Relaxed structures: Ir2Rh4Al3Ga3

A uniaxial stress strained Ir2Rh4Al3Ga3 along [100]. Positive strain is tensile. Indices refer to the conventional cell of the ordered crystal (Pmmm). On the tetragonal axes of the simpler crystal in which Al and Ga aren't told apart, [100] is of the type <100>. The atoms and the rest of the lattice relaxed, so that the only stress is the imposed one.

Ir2Rh4Al3Ga3 (Pmmm), relaxed in r2SCAN:
{"group": "Pmmm", "cell": {"a": 2.997, "b": 5.981, "c": 8.994}, "sites": [["Al", "1h", 0.5, 0.5, 0.5], ["Al", "2t", 0.5, 0.5, 0.1686], ["Ga", "1d", 0.5, 0, 0.5], ["Ga", "2s", 0.5, 0, 0.1701], ["Ir", "2m", 0, 0.2513, 0], ["Rh", "4u", 0, 0.2513, 0.3341]]}

Ir2Rh4Al3Ga3 (Pmmm), relaxed in PBEsol:
{"group": "Pmmm", "cell": {"a": 2.993, "b": 5.967, "c": 8.973}, "sites": [["Al", "1h", 0.5, 0.5, 0.5], ["Al", "2t", 0.5, 0.5, 0.1688], ["Ga", "1d", 0.5, 0, 0.5], ["Ga", "2s", 0.5, 0, 0.1702], ["Ir", "2m", 0, 0.2511, 0], ["Rh", "4u", 0, 0.2511, 0.3341]]}

Ir2Rh4Al3Ga3 (Pmmm), relaxed in HSE06:
{"group": "Pmmm", "cell": {"a": 2.988, "b": 5.974, "c": 8.975}, "sites": [["Al", "1h", 0.5, 0.5, 0.5], ["Al", "2t", 0.5, 0.5, 0.1689], ["Ga", "1d", 0.5, 0, 0.5], ["Ga", "2s", 0.5, 0, 0.1702], ["Ir", "2m", 0, 0.2522, 0], ["Rh", "4u", 0, 0.2523, 0.3342]]}

Ir2Rh4Al3Ga3 (Pmmm), relaxed in HSE12:
{"group": "Pmmm", "cell": {"a": 2.982, "b": 5.964, "c": 8.958}, "sites": [["Al", "1h", 0.5, 0.5, 0.5], ["Al", "2t", 0.5, 0.5, 0.169], ["Ga", "1d", 0.5, 0, 0.5], ["Ga", "2s", 0.5, 0, 0.1702], ["Ir", "2m", 0, 0.2523, 0], ["Rh", "4u", 0, 0.2523, 0.3343]]}

Ir2Rh4Al3Ga3 (Pmmm), +0.8% uniaxial strain along [100], relaxed in r2SCAN:
{"group": "Pmmm", "cell": {"a": 3.021, "b": 5.964, "c": 8.967}, "sites": [["Al", "1h", 0.5, 0.5, 0.5], ["Al", "2t", 0.5, 0.5, 0.1686], ["Ga", "1d", 0.5, 0, 0.5], ["Ga", "2s", 0.5, 0, 0.1702], ["Ir", "2m", 0, 0.2512, 0], ["Rh", "4u", 0, 0.2512, 0.3341]]}

Ir2Rh4Al3Ga3 (Pmmm), +0.8% uniaxial strain along [100], relaxed in PBEsol:
{"group": "Pmmm", "cell": {"a": 3.017, "b": 5.949, "c": 8.945}, "sites": [["Al", "1h", 0.5, 0.5, 0.5], ["Al", "2t", 0.5, 0.5, 0.1688], ["Ga", "1d", 0.5, 0, 0.5], ["Ga", "2s", 0.5, 0, 0.1703], ["Ir", "2m", 0, 0.251, 0], ["Rh", "4u", 0, 0.251, 0.3341]]}

Ir2Rh4Al3Ga3 (Pmmm), +0.8% uniaxial strain along [100], relaxed in HSE06:
{"group": "Pmmm", "cell": {"a": 3.013, "b": 5.96, "c": 8.952}, "sites": [["Al", "1h", 0.5, 0.5, 0.5], ["Al", "2t", 0.5, 0.5, 0.1688], ["Ga", "1d", 0.5, 0, 0.5], ["Ga", "2s", 0.5, 0, 0.1702], ["Ir", "2m", 0, 0.2521, 0], ["Rh", "4u", 0, 0.2522, 0.3342]]}

Ir2Rh4Al3Ga3 (Pmmm), +0.8% uniaxial strain along [100], relaxed in HSE12:
{"group": "Pmmm", "cell": {"a": 3.006, "b": 5.95, "c": 8.937}, "sites": [["Al", "1h", 0.5, 0.5, 0.5], ["Al", "2t", 0.5, 0.5, 0.169], ["Ga", "1d", 0.5, 0, 0.5], ["Ga", "2s", 0.5, 0, 0.1702], ["Ir", "2m", 0, 0.2522, 0], ["Rh", "4u", 0, 0.2522, 0.3343]]}

Ir2Rh4Al3Ga3 (Pmmm), +1.6% uniaxial strain along [100], relaxed in r2SCAN:
{"group": "Pmmm", "cell": {"a": 3.045, "b": 5.945, "c": 8.938}, "sites": [["Al", "1h", 0.5, 0.5, 0.5], ["Al", "2t", 0.5, 0.5, 0.1687], ["Ga", "1d", 0.5, 0, 0.5], ["Ga", "2s", 0.5, 0, 0.1703], ["Ir", "2m", 0, 0.2511, 0], ["Rh", "4u", 0, 0.2511, 0.3342]]}

Ir2Rh4Al3Ga3 (Pmmm), +1.6% uniaxial strain along [100], relaxed in PBEsol:
{"group": "Pmmm", "cell": {"a": 3.041, "b": 5.929, "c": 8.915}, "sites": [["Al", "1h", 0.5, 0.5, 0.5], ["Al", "2t", 0.5, 0.5, 0.1689], ["Ga", "1d", 0.5, 0, 0.5], ["Ga", "2s", 0.5, 0, 0.1704], ["Ir", "2m", 0, 0.2509, 0], ["Rh", "4u", 0, 0.2509, 0.3342]]}

Ir2Rh4Al3Ga3 (Pmmm), +1.6% uniaxial strain along [100], relaxed in HSE06:
{"group": "Pmmm", "cell": {"a": 3.037, "b": 5.943, "c": 8.929}, "sites": [["Al", "1h", 0.5, 0.5, 0.5], ["Al", "2t", 0.5, 0.5, 0.1689], ["Ga", "1d", 0.5, 0, 0.5], ["Ga", "2s", 0.5, 0, 0.1704], ["Ir", "2m", 0, 0.2519, 0], ["Rh", "4u", 0, 0.2521, 0.3342]]}

Ir2Rh4Al3Ga3 (Pmmm), +1.6% uniaxial strain along [100], relaxed in HSE12:
{"group": "Pmmm", "cell": {"a": 3.03, "b": 5.935, "c": 8.916}, "sites": [["Al", "1h", 0.5, 0.5, 0.5], ["Al", "2t", 0.5, 0.5, 0.1689], ["Ga", "1d", 0.5, 0, 0.5], ["Ga", "2s", 0.5, 0, 0.1703], ["Ir", "2m", 0, 0.252, 0], ["Rh", "4u", 0, 0.2522, 0.3343]]}

Ir2Rh4Al3Ga3 (Pmmm), +2.4% uniaxial strain along [100], relaxed in r2SCAN:
{"group": "Pmmm", "cell": {"a": 3.069, "b": 5.927, "c": 8.908}, "sites": [["Al", "1h", 0.5, 0.5, 0.5], ["Al", "2t", 0.5, 0.5, 0.1687], ["Ga", "1d", 0.5, 0, 0.5], ["Ga", "2s", 0.5, 0, 0.1704], ["Ir", "2m", 0, 0.251, 0], ["Rh", "4u", 0, 0.251, 0.3342]]}

Ir2Rh4Al3Ga3 (Pmmm), +2.4% uniaxial strain along [100], relaxed in PBEsol:
{"group": "Pmmm", "cell": {"a": 3.065, "b": 5.91, "c": 8.884}, "sites": [["Al", "1h", 0.5, 0.5, 0.5], ["Al", "2t", 0.5, 0.5, 0.1689], ["Ga", "1d", 0.5, 0, 0.5], ["Ga", "2s", 0.5, 0, 0.1705], ["Ir", "2m", 0, 0.2507, 0], ["Rh", "4u", 0, 0.2508, 0.3342]]}

Ir2Rh4Al3Ga3 (Pmmm), +2.4% uniaxial strain along [100], relaxed in HSE06:
{"group": "Pmmm", "cell": {"a": 3.061, "b": 5.922, "c": 8.9}, "sites": [["Al", "1h", 0.5, 0.5, 0.5], ["Al", "2t", 0.5, 0.5, 0.1692], ["Ga", "1d", 0.5, 0, 0.5], ["Ga", "2s", 0.5, 0, 0.1707], ["Ir", "2m", 0, 0.2518, 0], ["Rh", "4u", 0, 0.252, 0.3342]]}

Ir2Rh4Al3Ga3 (Pmmm), +2.4% uniaxial strain along [100], relaxed in HSE12:
{"group": "Pmmm", "cell": {"a": 3.053, "b": 5.915, "c": 8.889}, "sites": [["Al", "1h", 0.5, 0.5, 0.5], ["Al", "2t", 0.5, 0.5, 0.1691], ["Ga", "1d", 0.5, 0, 0.5], ["Ga", "2s", 0.5, 0, 0.1706], ["Ir", "2m", 0, 0.2518, 0], ["Rh", "4u", 0, 0.252, 0.3343]]}

Ir2Rh4Al3Ga3 (Pmmm), +2.4% uniaxial strain along [100], other dimensions held, relaxed in r2SCAN:
{"group": "Pmmm", "cell": {"a": 3.069, "b": 5.98, "c": 8.995}, "sites": [["Al", "1h", 0.5, 0.5, 0.5], ["Al", "2t", 0.5, 0.5, 0.1684], ["Ga", "1d", 0.5, 0, 0.5], ["Ga", "2s", 0.5, 0, 0.1701], ["Ir", "2m", 0, 0.251, 0], ["Rh", "4u", 0, 0.251, 0.3341]]}

Ir2Rh4Al3Ga3 (Pmmm), +2.4% uniaxial strain along [100], other dimensions held, relaxed in PBEsol:
{"group": "Pmmm", "cell": {"a": 3.065, "b": 5.967, "c": 8.973}, "sites": [["Al", "1h", 0.5, 0.5, 0.5], ["Al", "2t", 0.5, 0.5, 0.1687], ["Ga", "1d", 0.5, 0, 0.5], ["Ga", "2s", 0.5, 0, 0.1702], ["Ir", "2m", 0, 0.2509, 0], ["Rh", "4u", 0, 0.2508, 0.3341]]}

Ir2Rh4Al3Ga3 (Pmmm), +2.4% uniaxial strain along [100], other dimensions held, relaxed in HSE06:
{"group": "Pmmm", "cell": {"a": 3.061, "b": 5.971, "c": 8.975}, "sites": [["Al", "1h", 0.5, 0.5, 0.5], ["Al", "2t", 0.5, 0.5, 0.1687], ["Ga", "1d", 0.5, 0, 0.5], ["Ga", "2s", 0.5, 0, 0.1702], ["Ir", "2m", 0, 0.2519, 0], ["Rh", "4u", 0, 0.252, 0.3341]]}

Ir2Rh4Al3Ga3 (Pmmm), +2.4% uniaxial strain along [100], other dimensions held, relaxed in HSE12:
{"group": "Pmmm", "cell": {"a": 3.053, "b": 5.963, "c": 8.958}, "sites": [["Al", "1h", 0.5, 0.5, 0.5], ["Al", "2t", 0.5, 0.5, 0.1687], ["Ga", "1d", 0.5, 0, 0.5], ["Ga", "2s", 0.5, 0, 0.1702], ["Ir", "2m", 0, 0.252, 0], ["Rh", "4u", 0, 0.2521, 0.3342]]}
